Relaxed structures: PdAg3Au3In5

In PdAg3Au3In5, every Pd atom was replaced by Co, Cu, Sn or Pt. Each began in the structure of PdAg3Au3In5, and the atoms and the lattice relaxed within its symmetry.

PdAg3Au3In5 (P3m1), unstable to distortion according to a learned potential, relaxed in r2SCAN (our DFT code) (doubtful: the k-mesh, or the interpolation on it, may be too coarse):
{"group": "P3m1", "cell": {"a": 5.602, "c": 9.578}, "sites": [["Ag", "3d", 0.3317, 0.1658, 0.5035], ["Au", "3d", 0.3319, 0.1659, 0.0009], ["In", "1a", 0, 0, 0.7527], ["In", "1b", "1/3", "2/3", 0.0834], ["In", "1b", "1/3", "2/3", 0.3902], ["In", "1c", "2/3", "1/3", 0.2526], ["In", "1c", "2/3", "1/3", 0.7525], ["Pd", "1a", 0, 0, 0.2556]]}

PdAg3Au3In5 (P3m1), unstable to distortion according to a learned potential, relaxed in PBEsol (our DFT code) (doubtful: the k-mesh, or the interpolation on it, may be too coarse):
{"group": "P3m1", "cell": {"a": 5.553, "c": 9.485}, "sites": [["Ag", "3d", 0.3316, 0.1658, 0.5024], ["Au", "3d", 0.3319, 0.1659, 0.9998], ["In", "1a", 0, 0, 0.7508], ["In", "1b", "1/3", "2/3", 0.0889], ["In", "1b", "1/3", "2/3", 0.3974], ["In", "1c", "2/3", "1/3", 0.2523], ["In", "1c", "2/3", "1/3", 0.7508], ["Pd", "1a", 0, 0, 0.2534]]}

PdAg3Au3In5 (P3m1), unstable to distortion according to a learned potential, relaxed in N12 (VASP) (doubtful: the k-mesh, or the interpolation on it, may be too coarse):
{"group": "P3m1", "cell": {"a": 5.561, "c": 9.648}, "sites": [["Ag", "3d", 0.3316, 0.1658, 0.5027], ["Au", "3d", 0.3319, 0.166, 0.9987], ["In", "1a", 0, 0, 0.7512], ["In", "1b", "1/3", "2/3", 0.0927], ["In", "1b", "1/3", "2/3", 0.3966], ["In", "1c", "2/3", "1/3", 0.2513], ["In", "1c", "2/3", "1/3", 0.7511], ["Pd", "1a", 0, 0, 0.253]]}

PdAg3Au3In5 (P3m1), unstable to distortion according to a learned potential, relaxed in HSE06 (our DFT code) (doubtful: the k-mesh, or the interpolation on it, may be too coarse):
{"group": "P3m1", "cell": {"a": 5.601, "c": 9.677}, "sites": [["Ag", "3d", 0.3319, 0.1659, 0.5051], ["Au", "3d", 0.3321, 0.166, 0.0006], ["In", "1a", 0, 0, 0.7538], ["In", "1b", "1/3", "2/3", 0.0807], ["In", "1b", "1/3", "2/3", 0.3864], ["In", "1c", "2/3", "1/3", 0.2525], ["In", "1c", "2/3", "1/3", 0.7536], ["Pd", "1a", 0, 0, 0.2558]]}

PdAg3Au3In5 (P3m1), unstable to distortion according to a learned potential, relaxed in HSEsol (our DFT code) (doubtful: the k-mesh, or the interpolation on it, may be too coarse):
{"group": "P3m1", "cell": {"a": 5.527, "c": 9.536}, "sites": [["Ag", "3d", 0.332, 0.166, 0.5044], ["Au", "3d", 0.3322, 0.1661, 0.0002], ["In", "1a", 0, 0, 0.7525], ["In", "1b", "1/3", "2/3", 0.0835], ["In", "1b", "1/3", "2/3", 0.3903], ["In", "1c", "2/3", "1/3", 0.2525], ["In", "1c", "2/3", "1/3", 0.7524], ["Pd", "1a", 0, 0, 0.255]]}

CoAg3Au3In5 (P3m1), spin-polarized, unstable to distortion according to a learned potential, relaxed in PBEsol (our DFT code) (doubtful: the k-mesh, or the interpolation on it, may be too coarse):
{"group": "P3m1", "cell": {"a": 5.594, "c": 9.259}, "sites": [["Ag", "3d", 0.3286, 0.1643, 0.496], ["Au", "3d", 0.33, 0.165, 0.0046], ["Co", "1a", 0, 0, 0.2466], ["In", "1a", 0, 0, 0.7503], ["In", "1b", "1/3", "2/3", 0.0935], ["In", "1b", "1/3", "2/3", 0.4058], ["In", "1c", "2/3", "1/3", 0.252], ["In", "1c", "2/3", "1/3", 0.75]]}

CoAg3Au3In5 (P3m1), spin-polarized, unstable to distortion according to a learned potential, relaxed in N12 (VASP) (doubtful: the k-mesh, or the interpolation on it, may be too coarse):
{"group": "P3m1", "cell": {"a": 5.591, "c": 9.426}, "sites": [["Ag", "3d", 0.329, 0.1645, 0.4967], ["Au", "3d", 0.3302, 0.1651, 0.003], ["Co", "1a", 0, 0, 0.246], ["In", "1a", 0, 0, 0.7505], ["In", "1b", "1/3", "2/3", 0.0977], ["In", "1b", "1/3", "2/3", 0.4052], ["In", "1c", "2/3", "1/3", 0.2511], ["In", "1c", "2/3", "1/3", 0.7502]]}

CoAg3Au3In5 (P3m1), spin-polarized, unstable to distortion according to a learned potential, relaxed in HSE06 (our DFT code) (doubtful: the k-mesh, or the interpolation on it, may be too coarse):
{"group": "P3m1", "cell": {"a": 5.72, "c": 9.361}, "sites": [["Ag", "3d", 0.33, 0.165, 0.4999], ["Au", "3d", 0.3303, 0.1651, 0.0053], ["Co", "1a", 0, 0, 0.2492], ["In", "1a", 0, 0, 0.754], ["In", "1b", "1/3", "2/3", 0.0807], ["In", "1b", "1/3", "2/3", 0.3944], ["In", "1c", "2/3", "1/3", 0.2521], ["In", "1c", "2/3", "1/3", 0.754]]}

CoAg3Au3In5 (P3m1), spin-polarized, unstable to distortion according to a learned potential, relaxed in HSEsol (our DFT code) (doubtful: the run may have ended in a false, metastable or unconverged electronic or spin state):
{"group": "P3m1", "cell": {"a": 5.632, "c": 9.253}, "sites": [["Ag", "3d", 0.3302, 0.1651, 0.4993], ["Au", "3d", 0.3305, 0.1652, 0.0048], ["Co", "1a", 0, 0, 0.2496], ["In", "1a", 0, 0, 0.7526], ["In", "1b", "1/3", "2/3", 0.0833], ["In", "1b", "1/3", "2/3", 0.3972], ["In", "1c", "2/3", "1/3", 0.2522], ["In", "1c", "2/3", "1/3", 0.7527]]}

CuAg3Au3In5 (P3m1), relaxed in PBEsol (our DFT code) (doubtful: the k-mesh, or the interpolation on it, may be too coarse):
{"group": "P3m1", "cell": {"a": 5.646, "c": 9.173}, "sites": [["Ag", "3d", 0.3285, 0.1643, 0.4958], ["Au", "3d", 0.3297, 0.1649, 0.0052], ["Cu", "1a", 0, 0, 0.2495], ["In", "1a", 0, 0, 0.7503], ["In", "1b", "1/3", "2/3", 0.0892], ["In", "1b", "1/3", "2/3", 0.4056], ["In", "1c", "2/3", "1/3", 0.2522], ["In", "1c", "2/3", "1/3", 0.7503]]}

CuAg3Au3In5 (P3m1), relaxed in N12 (VASP) (doubtful: the k-mesh, or the interpolation on it, may be too coarse):
{"group": "P3m1", "cell": {"a": 5.649, "c": 9.352}, "sites": [["Ag", "3d", 0.3289, 0.1644, 0.4971], ["Au", "3d", 0.3301, 0.165, 0.0032], ["Cu", "1a", 0, 0, 0.2492], ["In", "1a", 0, 0, 0.7506], ["In", "1b", "1/3", "2/3", 0.0937], ["In", "1b", "1/3", "2/3", 0.4038], ["In", "1c", "2/3", "1/3", 0.2515], ["In", "1c", "2/3", "1/3", 0.7505]]}

CuAg3Au3In5 (P3m1), relaxed in HSE06 (our DFT code) (doubtful: the k-mesh, or the interpolation on it, may be too coarse):
{"group": "P3m1", "cell": {"a": 5.71, "c": 9.331}, "sites": [["Ag", "3d", 0.329, 0.1645, 0.4986], ["Au", "3d", 0.33, 0.165, 0.0055], ["Cu", "1a", 0, 0, 0.2502], ["In", "1a", 0, 0, 0.7533], ["In", "1b", "1/3", "2/3", 0.0822], ["In", "1b", "1/3", "2/3", 0.396], ["In", "1c", "2/3", "1/3", 0.2526], ["In", "1c", "2/3", "1/3", 0.7533]]}

CuAg3Au3In5 (P3m1), relaxed in HSEsol (our DFT code) (doubtful: the k-mesh, or the interpolation on it, may be too coarse):
{"group": "P3m1", "cell": {"a": 5.628, "c": 9.209}, "sites": [["Ag", "3d", 0.3293, 0.1646, 0.4979], ["Au", "3d", 0.3302, 0.1651, 0.0052], ["Cu", "1a", 0, 0, 0.2504], ["In", "1a", 0, 0, 0.7519], ["In", "1b", "1/3", "2/3", 0.0844], ["In", "1b", "1/3", "2/3", 0.3991], ["In", "1c", "2/3", "1/3", 0.2528], ["In", "1c", "2/3", "1/3", 0.752]]}

SnAg3Au3In5 (P3m1), relaxed in PBEsol (our DFT code) (doubtful: the k-mesh, or the interpolation on it, may be too coarse):
{"group": "P3m1", "cell": {"a": 5.649, "c": 9.611}, "sites": [["Ag", "3d", 0.3342, 0.1671, 0.5052], ["Au", "3d", 0.3341, 0.1671, 0.9947], ["In", "1a", 0, 0, 0.7507], ["In", "1b", "1/3", "2/3", 0.0893], ["In", "1b", "1/3", "2/3", 0.4087], ["In", "1c", "2/3", "1/3", 0.2507], ["In", "1c", "2/3", "1/3", 0.7509], ["Sn", "1a", 0, 0, 0.25]]}

SnAg3Au3In5 (P3m1), relaxed in N12 (VASP) (doubtful: the k-mesh, or the interpolation on it, may be too coarse):
{"group": "P3m1", "cell": {"a": 5.651, "c": 9.804}, "sites": [["Ag", "3d", 0.3342, 0.1671, 0.5062], ["Au", "3d", 0.334, 0.167, 0.9935], ["In", "1a", 0, 0, 0.7512], ["In", "1b", "1/3", "2/3", 0.091], ["In", "1b", "1/3", "2/3", 0.4076], ["In", "1c", "2/3", "1/3", 0.25], ["In", "1c", "2/3", "1/3", 0.7513], ["Sn", "1a", 0, 0, 0.2499]]}

SnAg3Au3In5 (P3m1), relaxed in HSE06 (our DFT code) (doubtful: the k-mesh, or the interpolation on it, may be too coarse):
{"group": "P3m1", "cell": {"a": 5.719, "c": 9.715}, "sites": [["Ag", "3d", 0.3342, 0.1671, 0.5062], ["Au", "3d", 0.3341, 0.167, 0.9958], ["In", "1a", 0, 0, 0.753], ["In", "1b", "1/3", "2/3", 0.0852], ["In", "1b", "1/3", "2/3", 0.4032], ["In", "1c", "2/3", "1/3", 0.2502], ["In", "1c", "2/3", "1/3", 0.7534], ["Sn", "1a", 0, 0, 0.2491]]}

SnAg3Au3In5 (P3m1), relaxed in HSEsol (our DFT code) (doubtful: the k-mesh, or the interpolation on it, may be too coarse):
{"group": "P3m1", "cell": {"a": 5.67, "c": 9.463}, "sites": [["Ag", "3d", 0.3343, 0.1671, 0.5048], ["Au", "3d", 0.3341, 0.167, 0.9967], ["In", "1a", 0, 0, 0.7518], ["In", "1b", "1/3", "2/3", 0.0858], ["In", "1b", "1/3", "2/3", 0.4055], ["In", "1c", "2/3", "1/3", 0.2506], ["In", "1c", "2/3", "1/3", 0.7522], ["Sn", "1a", 0, 0, 0.2496]]}

PtAg3Au3In5 (P3m1), unstable to distortion according to a learned potential, relaxed in PBEsol (our DFT code) (doubtful: the k-mesh, or the interpolation on it, may be too coarse):
{"group": "P3m1", "cell": {"a": 5.592, "c": 9.347}, "sites": [["Ag", "3d", 0.3316, 0.1658, 0.5027], ["Au", "3d", 0.3315, 0.1658, 0.0006], ["In", "1a", 0, 0, 0.7512], ["In", "1b", "1/3", "2/3", 0.0835], ["In", "1b", "1/3", "2/3", 0.397], ["In", "1c", "2/3", "1/3", 0.2527], ["In", "1c", "2/3", "1/3", 0.7515], ["Pt", "1a", 0, 0, 0.2544]]}

PtAg3Au3In5 (P3m1), unstable to distortion according to a learned potential, relaxed in N12 (VASP) (doubtful: the k-mesh, or the interpolation on it, may be too coarse):
{"group": "P3m1", "cell": {"a": 5.585, "c": 9.538}, "sites": [["Ag", "3d", 0.3317, 0.1658, 0.503], ["Au", "3d", 0.3318, 0.1659, 0.9991], ["In", "1a", 0, 0, 0.7514], ["In", "1b", "1/3", "2/3", 0.0885], ["In", "1b", "1/3", "2/3", 0.3966], ["In", "1c", "2/3", "1/3", 0.2516], ["In", "1c", "2/3", "1/3", 0.7514], ["Pt", "1a", 0, 0, 0.2543]]}

PtAg3Au3In5 (P3m1), unstable to distortion according to a learned potential, relaxed in HSE06 (our DFT code) (doubtful: the k-mesh, or the interpolation on it, may be too coarse):
{"group": "P3m1", "cell": {"a": 5.656, "c": 9.472}, "sites": [["Ag", "3d", 0.3316, 0.1658, 0.5064], ["Au", "3d", 0.3315, 0.1658, 0.0039], ["In", "1a", 0, 0, 0.7555], ["In", "1b", "1/3", "2/3", 0.0639], ["In", "1b", "1/3", "2/3", 0.3806], ["In", "1c", "2/3", "1/3", 0.2547], ["In", "1c", "2/3", "1/3", 0.7559], ["Pt", "1a", 0, 0, 0.2585]]}

PtAg3Au3In5 (P3m1), unstable to distortion according to a learned potential, relaxed in HSEsol (our DFT code) (doubtful: the k-mesh, or the interpolation on it, may be too coarse):
{"group": "P3m1", "cell": {"a": 5.565, "c": 9.388}, "sites": [["Ag", "3d", 0.3319, 0.1659, 0.5052], ["Au", "3d", 0.3318, 0.1659, 0.002], ["In", "1a", 0, 0, 0.7534], ["In", "1b", "1/3", "2/3", 0.0738], ["In", "1b", "1/3", "2/3", 0.3871], ["In", "1c", "2/3", "1/3", 0.2539], ["In", "1c", "2/3", "1/3", 0.7537], ["Pt", "1a", 0, 0, 0.2568]]}
